Relaxed structures: Te

Biaxial strain was applied to pure Te in the (0001) plane. Positive strain is tensile. The atoms and the rest of the lattice relaxed, so that the only stress is the imposed one.

Te (P3221), relaxed in rVV10 (Quantum ESPRESSO):
{"group": "P3_221", "cell": {"a": 4.5, "c": 6.029}, "sites": [["Te", "3a", 0, 0.2782, "1/3"]]}

Te (P3221), relaxed in vdW-DF2 (SIESTA) (doubtful: it relaxed to a cell whose proportions differ from the given one's by over 8%):
{"group": "P3_221", "cell": {"a": 4.814, "c": 6.151}, "sites": [["Te", "3a", 0, 0.2607, "1/3"]]}

Te (P3221), -0.75% biaxial strain in the (0001) plane, relaxed in PBE+D3(BJ) (VASP):
{"group": "P3_221", "cell": {"a": 4.278, "c": 6.009}, "sites": [["Te", "3a", 0, 0.2868, "1/3"]]}

Te (P3221), -0.75% biaxial strain in the (0001) plane, relaxed in vdW-DF2 (SIESTA) (doubtful: it relaxed to a cell whose proportions differ from the given one's by over 8%):
{"group": "P3_221", "cell": {"a": 4.778, "c": 6.193}, "sites": [["Te", "3a", 0, 0.2616, "1/3"]]}

Te (P3221), -1.5% biaxial strain in the (0001) plane, relaxed in PBE+D3(BJ) (VASP):
{"group": "P3_221", "cell": {"a": 4.245, "c": 6.044}, "sites": [["Te", "3a", 0, 0.288, "1/3"]]}

Te (P3221), -1.5% biaxial strain in the (0001) plane, relaxed in vdW-DF2 (SIESTA) (doubtful: it relaxed to a cell whose proportions differ from the given one's by over 8%):
{"group": "P3_221", "cell": {"a": 4.742, "c": 6.208}, "sites": [["Te", "3a", 0, 0.2641, "1/3"]]}

Te (P3221), -2.25% biaxial strain in the (0001) plane, relaxed in PBE+D3(BJ) (VASP):
{"group": "P3_221", "cell": {"a": 4.213, "c": 6.079}, "sites": [["Te", "3a", 0, 0.2892, "1/3"]]}

Te (P3221), -2.25% biaxial strain in the (0001) plane, relaxed in rVV10 (Quantum ESPRESSO):
{"group": "P3_221", "cell": {"a": 4.399, "c": 6.137}, "sites": [["Te", "3a", 0, 0.2818, "1/3"]]}

Te (P3221), -2.25% biaxial strain in the (0001) plane, relaxed in r2SCAN+rVV10 (VASP):
{"group": "P3_221", "cell": {"a": 4.367, "c": 6.045}, "sites": [["Te", "3a", 0, 0.2706, "1/3"]]}

Te (P3221), -2.25% biaxial strain in the (0001) plane, relaxed in vdW-DF2 (SIESTA) (doubtful: it relaxed to a cell whose proportions differ from the given one's by over 8%):
{"group": "P3_221", "cell": {"a": 4.706, "c": 6.244}, "sites": [["Te", "3a", 0, 0.265, "1/3"]]}

Te (P3221), -2.25% biaxial strain in the (0001) plane, other dimensions held, relaxed in PBE+D3(BJ) (VASP):
{"group": "P3_221", "cell": {"a": 4.213, "c": 5.975}, "sites": [["Te", "3a", 0, 0.2928, "1/3"]]}

Te (P3221), -2.25% biaxial strain in the (0001) plane, other dimensions held, relaxed in vdW-DF2 (SIESTA) (doubtful: it relaxed to a cell whose proportions differ from the given one's by over 8%):
{"group": "P3_221", "cell": {"a": 4.706, "c": 6.151}, "sites": [["Te", "3a", 0, 0.2679, "1/3"]]}
